Relaxed structures: HfTiPd2Ni2Al2

Biaxial strain was applied to HfTiPd2Ni2Al2 in the (001) plane. Positive strain is tensile. The atoms and the rest of the lattice relaxed, so that the only stress is the imposed one.

HfTiPd2Ni2Al2 (Pmn21), relaxed in r2SCAN (VASP):
{"group": "Pmn2_1", "cell": {"a": 4.34, "b": 8.714, "c": 6.114}, "sites": [["Al", "2a", 0, 0.3724, 0.5023], ["Al", "2a", 0, 0.8775, 0.4982], ["Hf", "2a", 0, 0.3746, 0.9994], ["Ni", "2a", 0, 0.1202, 0.2571], ["Ni", "2a", 0, 0.6364, 0.2381], ["Pd", "2a", 0, 0.1204, 0.7447], ["Pd", "2a", 0, 0.6348, 0.7592], ["Ti", "2a", 0, 0.8794, 0.001]]}

HfTiPd2Ni2Al2 (Pmn21), relaxed in PBEsol (VASP):
{"group": "Pmn2_1", "cell": {"a": 4.32, "b": 8.68, "c": 6.086}, "sites": [["Al", "2a", 0, 0.3726, 0.5024], ["Al", "2a", 0, 0.8776, 0.4983], ["Hf", "2a", 0, 0.3745, 0.9994], ["Ni", "2a", 0, 0.1203, 0.257], ["Ni", "2a", 0, 0.6368, 0.2373], ["Pd", "2a", 0, 0.1205, 0.7446], ["Pd", "2a", 0, 0.6351, 0.7598], ["Ti", "2a", 0, 0.8798, 0.0011]]}

HfTiPd2Ni2Al2 (Pmn21), -2% biaxial strain in the (001) plane, relaxed in r2SCAN (VASP):
{"group": "Pmn2_1", "cell": {"a": 4.253, "b": 8.539, "c": 6.324}, "sites": [["Al", "2a", 0, 0.3726, 0.5028], ["Al", "2a", 0, 0.8768, 0.4974], ["Hf", "2a", 0, 0.3728, 0.9993], ["Ni", "2a", 0, 0.1205, 0.2615], ["Ni", "2a", 0, 0.6354, 0.2361], ["Pd", "2a", 0, 0.1198, 0.7414], ["Pd", "2a", 0, 0.6342, 0.7606], ["Ti", "2a", 0, 0.8804, 0.0007]]}

HfTiPd2Ni2Al2 (Pmn21), -2% biaxial strain in the (001) plane, relaxed in PBEsol (VASP):
{"group": "Pmn2_1", "cell": {"a": 4.234, "b": 8.507, "c": 6.296}, "sites": [["Al", "2a", 0, 0.3727, 0.5028], ["Al", "2a", 0, 0.8769, 0.4976], ["Hf", "2a", 0, 0.3729, 0.9993], ["Ni", "2a", 0, 0.1205, 0.261], ["Ni", "2a", 0, 0.6357, 0.2355], ["Pd", "2a", 0, 0.1198, 0.7418], ["Pd", "2a", 0, 0.6345, 0.7611], ["Ti", "2a", 0, 0.8806, 0.0009]]}

HfTiPd2Ni2Al2 (Pmn21), -1% biaxial strain in the (001) plane, relaxed in r2SCAN (VASP):
{"group": "Pmn2_1", "cell": {"a": 4.297, "b": 8.626, "c": 6.213}, "sites": [["Al", "2a", 0, 0.3725, 0.5026], ["Al", "2a", 0, 0.877, 0.4978], ["Hf", "2a", 0, 0.3736, 0.9994], ["Ni", "2a", 0, 0.1203, 0.2595], ["Ni", "2a", 0, 0.6358, 0.2366], ["Pd", "2a", 0, 0.1201, 0.7428], ["Pd", "2a", 0, 0.6344, 0.7603], ["Ti", "2a", 0, 0.8799, 0.0009]]}

HfTiPd2Ni2Al2 (Pmn21), -1% biaxial strain in the (001) plane, relaxed in PBEsol (VASP):
{"group": "Pmn2_1", "cell": {"a": 4.277, "b": 8.593, "c": 6.186}, "sites": [["Al", "2a", 0, 0.3727, 0.5026], ["Al", "2a", 0, 0.8772, 0.4979], ["Hf", "2a", 0, 0.3735, 0.9994], ["Ni", "2a", 0, 0.1204, 0.2594], ["Ni", "2a", 0, 0.6361, 0.236], ["Pd", "2a", 0, 0.1201, 0.7429], ["Pd", "2a", 0, 0.6348, 0.7607], ["Ti", "2a", 0, 0.8802, 0.001]]}

HfTiPd2Ni2Al2 (Pmn21), +1% biaxial strain in the (001) plane, relaxed in r2SCAN (VASP):
{"group": "Pmn2_1", "cell": {"a": 4.384, "b": 8.8, "c": 6.032}, "sites": [["Al", "2a", 0, 0.3724, 0.5021], ["Al", "2a", 0, 0.8779, 0.4985], ["Hf", "2a", 0, 0.3756, 0.9994], ["Ni", "2a", 0, 0.1201, 0.2554], ["Ni", "2a", 0, 0.6374, 0.2394], ["Pd", "2a", 0, 0.1208, 0.7459], ["Pd", "2a", 0, 0.6354, 0.7582], ["Ti", "2a", 0, 0.8792, 0.0012]]}

HfTiPd2Ni2Al2 (Pmn21), +1% biaxial strain in the (001) plane, relaxed in PBEsol (VASP):
{"group": "Pmn2_1", "cell": {"a": 4.363, "b": 8.767, "c": 6.003}, "sites": [["Al", "2a", 0, 0.3727, 0.5021], ["Al", "2a", 0, 0.8781, 0.4986], ["Hf", "2a", 0, 0.3757, 0.9994], ["Ni", "2a", 0, 0.1205, 0.2553], ["Ni", "2a", 0, 0.6379, 0.2387], ["Pd", "2a", 0, 0.1211, 0.7459], ["Pd", "2a", 0, 0.6358, 0.7588], ["Ti", "2a", 0, 0.8796, 0.0012]]}

HfTiPd2Ni2Al2 (Pmn21), +2% biaxial strain in the (001) plane, relaxed in r2SCAN (VASP):
{"group": "Pmn2_1", "cell": {"a": 4.427, "b": 8.888, "c": 5.964}, "sites": [["Al", "2a", 0, 0.3725, 0.5019], ["Al", "2a", 0, 0.8784, 0.4986], ["Hf", "2a", 0, 0.3767, 0.9994], ["Ni", "2a", 0, 0.1204, 0.2547], ["Ni", "2a", 0, 0.6388, 0.2405], ["Pd", "2a", 0, 0.1216, 0.7465], ["Pd", "2a", 0, 0.6363, 0.7573], ["Ti", "2a", 0, 0.8795, 0.0011]]}

HfTiPd2Ni2Al2 (Pmn21), +2% biaxial strain in the (001) plane, relaxed in PBEsol (VASP):
{"group": "Pmn2_1", "cell": {"a": 4.407, "b": 8.854, "c": 5.933}, "sites": [["Al", "2a", 0, 0.3728, 0.5018], ["Al", "2a", 0, 0.8787, 0.4988], ["Hf", "2a", 0, 0.3768, 0.9994], ["Ni", "2a", 0, 0.1208, 0.2546], ["Ni", "2a", 0, 0.6393, 0.2399], ["Pd", "2a", 0, 0.1219, 0.7465], ["Pd", "2a", 0, 0.6367, 0.7578], ["Ti", "2a", 0, 0.8799, 0.0012]]}

HfTiPd2Ni2Al2 (Pmn21), +2% biaxial strain in the (001) plane, other dimensions held, relaxed in r2SCAN (VASP):
{"group": "Pmn2_1", "cell": {"a": 4.427, "b": 8.888, "c": 6.114}, "sites": [["Al", "2a", 0, 0.3718, 0.5023], ["Al", "2a", 0, 0.8779, 0.4985], ["Hf", "2a", 0, 0.3755, 0.9996], ["Ni", "2a", 0, 0.1199, 0.2554], ["Ni", "2a", 0, 0.6382, 0.2383], ["Pd", "2a", 0, 0.121, 0.7462], ["Pd", "2a", 0, 0.6352, 0.7586], ["Ti", "2a", 0, 0.8792, 0.0011]]}

HfTiPd2Ni2Al2 (Pmn21), +2% biaxial strain in the (001) plane, other dimensions held, relaxed in PBEsol (VASP):
{"group": "Pmn2_1", "cell": {"a": 4.407, "b": 8.854, "c": 6.085}, "sites": [["Al", "2a", 0, 0.3719, 0.5022], ["Al", "2a", 0, 0.8782, 0.4988], ["Hf", "2a", 0, 0.3754, 0.9995], ["Ni", "2a", 0, 0.12, 0.2552], ["Ni", "2a", 0, 0.6384, 0.2376], ["Pd", "2a", 0, 0.1209, 0.7464], ["Pd", "2a", 0, 0.6353, 0.759], ["Ti", "2a", 0, 0.8792, 0.0013]]}
